Relaxed structures: YAu

One point defect at a time was put into YAu: Y vacancy; Au-on-Y antisite. The perfect cell has 32 atoms. Its lattice was held, and the atoms relaxed.

A neutral Y vacancy in YAu (Pm-3m), 32-atom cell, relaxed in PBEsol (GPAW):
{"group": "Fm-3m", "cell": {"a": 14.206}, "sites": [["Au", "32f", 0.1218, 0.1218, 0.3782], ["Au", "32f", 0.1325, 0.1325, 0.1325], ["Y", "4b", 0, 0, 0.5], ["Y", "8c", 0.25, 0.25, 0.25], ["Y", "24d", 0, 0.25, 0.25], ["Y", "24e", 0, 0, 0.2358]]}

A neutral Au-on-Y antisite in YAu (Pm-3m), 32-atom cell, relaxed in PBEsol (GPAW):
{"group": "Fm-3m", "cell": {"a": 14.206}, "sites": [["Au", "4a", 0, 0, 0], ["Au", "32f", 0.1215, 0.1215, 0.3785], ["Au", "32f", 0.1313, 0.1313, 0.1313], ["Y", "4b", 0, 0, 0.5], ["Y", "8c", 0.25, 0.25, 0.25], ["Y", "24d", 0, 0.25, 0.25], ["Y", "24e", 0, 0, 0.2354]]}
